Relaxed structures: ZrSiO4

In ZrSiO4, one Si atom in 8 was replaced by Cd or Pt. All runs used one cell of 48 atoms, in which the atoms and the lattice relaxed.

Cd substituting for Si in ZrSiO4 (I41/a), 1 in 8, spin-polarized, relaxed in r2SCAN (VASP):
{"group": "I-4", "cell": {"a": 6.807, "c": 21.165}, "sites": [["Cd", "2a", 0, 0, 0], ["O", "8g", 0.0349, 0.2941, 0.0874], ["O", "8g", 0.0412, 0.8036, 0.8346], ["O", "8g", 0.0443, 0.7975, 0.3344], ["O", "8g", 0.0486, 0.2054, 0.4605], ["O", "8g", 0.0498, 0.7068, 0.2115], ["O", "8g", 0.0502, 0.7067, 0.7119], ["O", "8g", 0.0592, 0.29, 0.5879], ["O", "8g", 0.0747, 0.2564, 0.9536], ["Si", "2b", 0, 0, 0.5], ["Si", "2c", 0, 0.5, 0.25], ["Si", "2d", 0, 0.5, 0.75], ["Si", "8g", 0.2378, 0.2507, 0.1277], ["Zr", "4e", 0, 0, 0.249], ["Zr", "4f", 0, 0.5, 0.0005], ["Zr", "8g", 0.2382, 0.7521, 0.6271]]}

Cd substituting for Si in ZrSiO4 (I41/a), 1 in 8, spin-polarized, relaxed in PBEsol (VASP):
{"group": "I-4", "cell": {"a": 6.798, "c": 21.04}, "sites": [["Cd", "2a", 0, 0, 0], ["O", "8g", 0.0337, 0.2948, 0.087], ["O", "8g", 0.0393, 0.8026, 0.8344], ["O", "8g", 0.0428, 0.7975, 0.3338], ["O", "8g", 0.0481, 0.207, 0.46], ["O", "8g", 0.0483, 0.7084, 0.2109], ["O", "8g", 0.0499, 0.7083, 0.7115], ["O", "8g", 0.0574, 0.2887, 0.5872], ["O", "8g", 0.0746, 0.2557, 0.9535], ["Si", "2b", 0, 0, 0.5], ["Si", "2c", 0, 0.5, 0.25], ["Si", "2d", 0, 0.5, 0.75], ["Si", "8g", 0.238, 0.2509, 0.1277], ["Zr", "4e", 0, 0, 0.2491], ["Zr", "4f", 0, 0.5, 0.0002], ["Zr", "8g", 0.2388, 0.7525, 0.627]]}

Pt substituting for Si in ZrSiO4 (I41/a), 1 in 8, relaxed in r2SCAN (VASP) (doubtful: the cells may differ in a second way, such as a distortion that only some of them made, so their differences needn't come from the stated change):
48
Lattice="4.8059 4.6644 0 4.9162 -4.7745 0 0.0551 -4.7195 -10.5128" pbc="T T T"
Si 2.444 -2.386 -10.463
Si 7.324 -2.439 -10.463
O 3.769 -7.873 -9.679
O 6.109 -6.391 -9.679
O 3.704 -3.14 -9.675
O 6.064 -1.685 -9.675
O 3.742 -5.502 -8.669
O 1.22 -3.987 -8.669
O 6.087 -4.033 -8.686
O 3.682 -0.791 -8.686
Zr 4.939 -7.132 -7.915
Si 7.342 -4.8 -7.928
Si 2.481 -4.745 -7.887
Zr 4.884 -2.412 -7.864
O 6.577 -6 -7.073
O 8.107 -3.599 -7.073
O 3.225 -3.537 -7.033
O 6.543 -1.287 -7.033
O 4.151 -5.941 -6.074
O 5.691 -3.532 -6.084
O 4.078 -1.293 -6.084
O 5.617 1.116 -6.074
Si 4.933 -4.743 -5.276
Zr 7.422 -2.52 -5.273
Zr 2.346 -2.305 -5.273
Si 4.835 -0.082 -5.276
O 6.12 -5.495 -4.462
O 3.648 0.671 -4.462
O 3.839 -3.824 -4.374
O 5.929 -1.001 -4.374
O 8.568 -1.621 -3.478
O 6.006 1.461 -3.478
O 6.631 -3.174 -3.403
O 3.137 -1.651 -3.403
Pt 4.884 -2.412 -3.116
Si 4.829 2.307 -2.658
Zr 7.287 -0.08 -2.558
Zr 2.426 -0.025 -2.515
O 4.115 -3.699 -1.821
O 0.768 -1.176 -1.773
O 5.654 -1.125 -1.821
O 4.084 1.126 -1.773
O 8.043 -1.226 -0.792
O 6.531 1.066 -0.792
O 3.221 -1.161 -0.745
O 1.631 1.111 -0.745
Zr 4.85 -0.042 -0.01
Zr 4.808 4.656 -0.01

Pt substituting for Si in ZrSiO4 (I41/a), 1 in 8, relaxed in PBEsol (VASP) (doubtful: the cells may differ in a second way, such as a distortion that only some of them made, so their differences needn't come from the stated change):
48
Lattice="4.799 4.6519 0 4.9188 -4.7717 0 0.0599 -4.7118 -10.4415" pbc="T T T"
Si 2.448 -2.385 -10.387
Si 7.321 -2.442 -10.387
O 3.777 -7.878 -9.602
O 6.112 -6.372 -9.602
O 3.71 -3.154 -9.597
O 6.059 -1.673 -9.597
O 3.751 -5.511 -8.621
O 1.218 -3.968 -8.621
O 6.082 -4.018 -8.639
O 3.687 -0.809 -8.639
Zr 4.944 -7.125 -7.856
Si 7.344 -4.799 -7.885
Si 2.485 -4.739 -7.842
Zr 4.884 -2.413 -7.81
O 6.573 -5.997 -7.015
O 8.115 -3.601 -7.015
O 3.236 -3.535 -6.971
O 6.533 -1.292 -6.971
O 4.151 -5.945 -6.046
O 5.699 -3.529 -6.049
O 4.07 -1.297 -6.049
O 5.618 1.119 -6.046
Si 4.937 -4.747 -5.235
Zr 7.414 -2.519 -5.24
Zr 2.355 -2.308 -5.24
Si 4.831 -0.08 -5.235
O 6.132 -5.502 -4.412
O 3.637 0.675 -4.412
O 3.843 -3.808 -4.334
O 5.926 -1.019 -4.334
O 8.564 -1.609 -3.475
O 6.004 1.434 -3.475
O 6.633 -3.166 -3.376
O 3.136 -1.661 -3.376
Pt 4.884 -2.413 -3.095
Si 4.824 2.298 -2.654
Zr 7.284 -0.087 -2.541
Zr 2.425 -0.028 -2.503
O 4.112 -3.694 -1.8
O 0.776 -1.173 -1.755
O 5.657 -1.133 -1.8
O 4.074 1.118 -1.755
O 8.051 -1.228 -0.799
O 6.517 1.054 -0.799
O 3.226 -1.157 -0.748
O 1.624 1.102 -0.748
Zr 0.002 -0.006 -0.015
Zr 4.848 -0.049 -0.015
